Relaxed structures: GaBN2

In GaBN2, a fraction x of the N atoms was replaced by As. Every composition used one cell of 12 atoms with 6 of these sites, and the atoms and the lattice relaxed.

GaBAs2 (P3m1), relaxed in PBEsol (VASP):
{"group": "P3m1", "cell": {"a": 3.662, "c": 6.173}, "sites": [["As", "1a", 0, 0, 0.1004], ["As", "1b", "1/3", "2/3", 0.6586], ["B", "1b", "1/3", "2/3", 0.9961], ["Ga", "1a", 0, 0, 0.4948]]}
